Computed properties of PdSi2 (C2/m)

This crystal was built from PtSi2 (C2/m) by replacing Pt by Pd.

VASP relaxed the cell in r2SCAN, with PBE PAW potentials (Si, Pd), a 450 eV cutoff, Gaussian smearing of 0.1 eV. That geometry also served for RPA@r2SCAN (VASP). A copy was also relaxed with PBEsol (VASP) and the machine-learned potential PET-OMat-S.

Computing times, on virtual CPUs of a shared Intel Xeon server
Method | k-points | One run
r2SCAN (VASP) | 12×12×7 | 3.5 min on 8 CPUs
PBEsol (VASP) | 12×12×7 | 2.6 min on 2 CPUs
MS-B86bl (VASP) | 12×12×7 | 5.2 min on 4 CPUs
LAK (VASP) | 12×12×7 | 5.8 min on 2 CPUs
RPA@r2SCAN (VASP) | n/a | 2 h on 16 CPUs
PET-OMat-S | n/a | under 1 s on 1 CPU
One run is the wall time to compute the 6-atom cell from scratch, at fixed geometry with those k-points, plus any analysis of its bands, orbitals and charges, which differs between methods. The RPA's time for a cell covers about twenty starts of its program, on the primitive cell and several k-meshes, which count as one run.

The RPA's numerical error is about 5 meV per atom in a crystal with a clear gap and 15 in one without, or at times three times that, so it doesn't resolve smaller differences. The density of states is a broadened average over interpolated bands, and can be 20% or more from the value at the Fermi level itself.

data_PdSi2
_symmetry_space_group_name_H-M 'C2/m'
_symmetry_Int_Tables_number 12
_cell_length_a 8.058
_cell_length_b 3.775
_cell_length_c 7.246
_cell_angle_alpha 90
_cell_angle_beta 121.87
_cell_angle_gamma 90
loop_
_atom_site_label
_atom_site_fract_x
_atom_site_fract_y
_atom_site_fract_z
Si1 0.1652 0 0.5454
Si2 0.4056 0 0.0919
Pd1 0.1689 0 0.2087

At 0 K, PET-OMat-S finds no imaginary vibration in a supercell of 24 atoms.

Method | Formation energy (eV/atom) | Volume per atom (Å³) | Bulk modulus (GPa) | Density of states at E_F (states/eV per atom)
r2SCAN | −0.123 | 15.60 | n/a | 0.25
PBEsol | −0.278 | 15.36 | n/a | 0.26
RPA@r2SCAN | −0.108 | n/a | n/a | n/a
PET-OMat-S | −0.184 | 15.90 | 122 | n/a

It has no band gap in r2SCAN, and the states at the Fermi level are mainly Pd d and Si p.